Relaxed structures: PrFeGe3

Superlattices of PrFeGe3 and LaFeGe3 were built with (100) interfaces. Each has n planes of Pr and then n of La, and n was varied. Each stands free: its atoms and lattice relaxed, so the two kinds of layer share one in-plane lattice. The two pure crystals are given unstrained, in the same structure.

PrFeGe3 (I4mm), spin-polarized, relaxed in PBEsol:
{"group": "I4mm", "cell": {"a": 4.236, "c": 9.805}, "sites": [["Fe", "2a", 0, 0, 0.6663], ["Ge", "2a", 0, 0, 0.4385], ["Ge", "4b", 0, 0.5, 0.2582], ["Pr", "2a", 0, 0, 0.9992]]}

LaFeGe3 (I4mm), relaxed in PBEsol:
{"group": "I4mm", "cell": {"a": 4.302, "c": 9.876}, "sites": [["Fe", "2a", 0, 0, 0.6665], ["Ge", "2a", 0, 0, 0.4387], ["Ge", "4b", 0, 0.5, 0.2571], ["La", "2a", 0, 0, 0.001]]}
